Relaxed structures: Ca2MgPt2

Films of Ca2MgPt2 with (100) faces were cut to different thicknesses. Each has the bulk's composition, and bare surfaces. The in-plane lattice was held at the bulk's, and all atoms relaxed.

Ca2MgPt2 (Immm), relaxed in r2SCAN:
{"group": "Immm", "cell": {"a": 4.29, "b": 5.842, "c": 8.768}, "sites": [["Ca", "4i", 0, 0, 0.2999], ["Mg", "2b", 0, 0.5, 0.5], ["Pt", "4g", 0, 0.2682, 0]]}

Ca2MgPt2 (Immm), relaxed in PBEsol:
{"group": "Immm", "cell": {"a": 4.297, "b": 5.771, "c": 8.675}, "sites": [["Ca", "4i", 0, 0, 0.2996], ["Mg", "2b", 0, 0.5, 0.5], ["Pt", "4g", 0, 0.2678, 0]]}

The (100) surface of Ca2MgPt2 (Immm), 4.3 Å film, relaxed in r2SCAN:
10
Lattice="5.8418 0 0 0 8.7677 0 0 0 15.1486" pbc="T T F"
Mg 0 0 5.868
Ca 2.921 2.175 6.395
Ca 2.921 6.593 6.395
Pt 1.324 4.384 7.32
Pt 4.518 4.384 7.32
Pt 1.597 0 7.828
Pt 4.245 0 7.828
Ca 0 2.209 8.753
Ca 0 6.559 8.753
Mg 2.921 4.384 9.281

The (100) surface of Ca2MgPt2 (Immm), 4.3 Å film, relaxed in PBEsol:
10
Lattice="5.7712 0 0 0 8.675 0 0 0 15.1486" pbc="T T F"
Mg 0 0 5.866
Ca 2.886 2.129 6.404
Ca 2.886 6.546 6.404
Pt 1.32 4.338 7.288
Pt 4.451 4.338 7.288
Pt 1.566 0 7.861
Pt 4.205 0 7.861
Ca 0 2.209 8.745
Ca 0 6.466 8.745
Mg 2.886 4.338 9.282

The (100) surface of Ca2MgPt2 (Immm), 6.4 Å film, relaxed in r2SCAN:
15
Lattice="5.8418 0 0 0 8.7677 0 0 0 17.2972" pbc="T T F"
Ca 2.921 1.947 6.455
Ca 2.921 6.821 6.455
Mg 0 0 6.588
Pt 1.336 4.384 6.639
Pt 4.506 4.384 6.639
Pt 1.612 0 8.649
Pt 4.23 0 8.649
Ca 0 2.668 8.649
Mg 2.921 4.384 8.649
Ca 0 6.1 8.649
Mg 0 0 10.709
Pt 1.336 4.384 10.658
Pt 4.506 4.384 10.658
Ca 2.921 1.947 10.842
Ca 2.921 6.821 10.842

The (100) surface of Ca2MgPt2 (Immm), 6.4 Å film, relaxed in PBEsol:
15
Lattice="5.7712 0 0 0 8.675 0 0 0 17.2972" pbc="T T F"
Ca 2.886 1.918 6.476
Ca 2.886 6.757 6.476
Mg 0 0 6.555
Pt 1.325 4.338 6.63
Pt 4.447 4.338 6.63
Pt 1.579 0 8.649
Pt 4.192 0 8.649
Ca 0 2.637 8.649
Mg 2.886 4.338 8.649
Ca 0 6.038 8.649
Mg 0 0 10.742
Pt 1.325 4.338 10.667
Pt 4.447 4.338 10.667
Ca 2.886 1.918 10.821
Ca 2.886 6.757 10.821

The (100) surface of Ca2MgPt2 (Immm), 8.6 Å film, relaxed in r2SCAN:
20
Lattice="5.8418 0 0 0 8.7677 0 0 0 19.4458" pbc="T T F"
Mg 0 0 6.438
Ca 2.921 1.99 6.487
Ca 2.921 6.778 6.487
Pt 1.343 4.384 6.794
Pt 4.499 4.384 6.794
Pt 1.606 0 8.456
Pt 4.236 0 8.456
Ca 0 2.641 8.673
Ca 0 6.126 8.673
Mg 2.921 4.384 8.852
Mg 0 0 10.594
Ca 2.921 1.743 10.773
Ca 2.921 7.025 10.773
Pt 1.315 4.384 10.99
Pt 4.526 4.384 10.99
Pt 1.578 0 12.651
Pt 4.264 0 12.651
Ca 0 2.394 12.959
Mg 2.921 4.384 13.008
Ca 0 6.374 12.959

The (100) surface of Ca2MgPt2 (Immm), 8.6 Å film, relaxed in PBEsol:
20
Lattice="5.7712 0 0 0 8.675 0 0 0 19.4458" pbc="T T F"
Mg 0 0 6.408
Ca 2.886 1.96 6.499
Ca 2.886 6.715 6.499
Pt 1.331 4.338 6.781
Pt 4.44 4.338 6.781
Pt 1.575 0 8.46
Pt 4.196 0 8.46
Ca 0 2.613 8.674
Ca 0 6.062 8.674
Mg 2.886 4.338 8.845
Mg 0 0 10.601
Ca 2.886 1.725 10.772
Ca 2.886 6.95 10.772
Pt 1.311 4.338 10.986
Pt 4.46 4.338 10.986
Pt 1.555 0 12.664
Pt 4.216 0 12.664
Ca 0 2.377 12.947
Ca 0 6.298 12.947
Mg 2.886 4.338 13.038
